Relaxed structures: PtNiCuAl3

In PtNiCuAl3, one Al atom in 12 (next to 3 Al, 3 Cu, 3 Ni and 1 Pt) was replaced by Zn or Sn. All runs used one cell of 24 atoms, in which the atoms and the lattice relaxed.

Zn substituting for Al (next to 3 Al, 3 Cu, 3 Ni and 1 Pt) in PtNiCuAl3 (R3m), 1 in 12, relaxed in r2SCAN:
{"group": "R3m", "cell": {"a": 8.047, "c": 20.232}, "sites": [["Al", "3a", 0, 0, 0.1251], ["Al", "3a", 0, 0, 0.3753], ["Al", "9b", 0.0007, 0.5004, 0.6204], ["Al", "9b", 0.001, 0.5005, 0.3736], ["Al", "9b", 0.1668, 0.3336, 0.4593], ["Cu", "3a", 0, 0, 0.9992], ["Cu", "9b", 0.0031, 0.5015, 0.9994], ["Ni", "3a", 0, 0, 0.8823], ["Ni", "9b", 0.1668, 0.3336, 0.2156], ["Pt", "3a", 0, 0, 0.498], ["Pt", "9b", 0.167, 0.334, 0.8306], ["Zn", "3a", 0, 0, 0.6237]]}

Zn substituting for Al (next to 3 Al, 3 Cu, 3 Ni and 1 Pt) in PtNiCuAl3 (R3m), 1 in 12, relaxed in PBEsol:
{"group": "R3m", "cell": {"a": 8.028, "c": 20.189}, "sites": [["Al", "3a", 0, 0, 0.6254], ["Al", "3a", 0, 0, 0.8756], ["Al", "9b", 0.0002, 0.5001, 0.6265], ["Al", "9b", 0.0006, 0.5003, 0.1199], ["Al", "9b", 0.0018, 0.5009, 0.8734], ["Cu", "3a", 0, 0, 0.4993], ["Cu", "9b", 0.0032, 0.5016, 0.4995], ["Ni", "3a", 0, 0, 0.3819], ["Ni", "9b", 0.1667, 0.3334, 0.7154], ["Pt", "3a", 0, 0, 0.9986], ["Pt", "9b", 0.167, 0.3341, 0.3305], ["Zn", "3a", 0, 0, 0.1237]]}

Sn substituting for Al (next to 3 Al, 3 Cu, 3 Ni and 1 Pt) in PtNiCuAl3 (R3m), 1 in 12, relaxed in r2SCAN:
{"group": "R3m", "cell": {"a": 8.115, "c": 20.284}, "sites": [["Al", "3a", 0, 0, 0.6299], ["Al", "3a", 0, 0, 0.8731], ["Al", "9b", 0, 0.5, 0.121], ["Al", "9b", 0.1667, 0.3334, 0.9592], ["Al", "9b", 0.1706, 0.3411, 0.2082], ["Cu", "3a", 0, 0, 0.4986], ["Cu", "9b", 0.0071, 0.5035, 0.5001], ["Ni", "3a", 0, 0, 0.3812], ["Ni", "9b", 0.0035, 0.5017, 0.3807], ["Pt", "3a", 0, 0, 0.9942], ["Pt", "9b", 0.0021, 0.5011, 0.9974], ["Sn", "3a", 0, 0, 0.1233]]}

Sn substituting for Al (next to 3 Al, 3 Cu, 3 Ni and 1 Pt) in PtNiCuAl3 (R3m), 1 in 12, relaxed in PBEsol:
{"group": "R3m", "cell": {"a": 8.091, "c": 20.278}, "sites": [["Al", "3a", 0, 0, 0.6308], ["Al", "3a", 0, 0, 0.8731], ["Al", "9b", 0.1667, 0.3334, 0.9597], ["Al", "9b", 0.1668, 0.3336, 0.4535], ["Al", "9b", 0.1706, 0.3411, 0.2083], ["Cu", "3a", 0, 0, 0.4986], ["Cu", "9b", 0.0068, 0.5034, 0.5003], ["Ni", "3a", 0, 0, 0.3812], ["Ni", "9b", 0.0032, 0.5016, 0.3807], ["Pt", "3a", 0, 0, 0.9941], ["Pt", "9b", 0.0023, 0.5011, 0.9973], ["Sn", "3a", 0, 0, 0.1225]]}
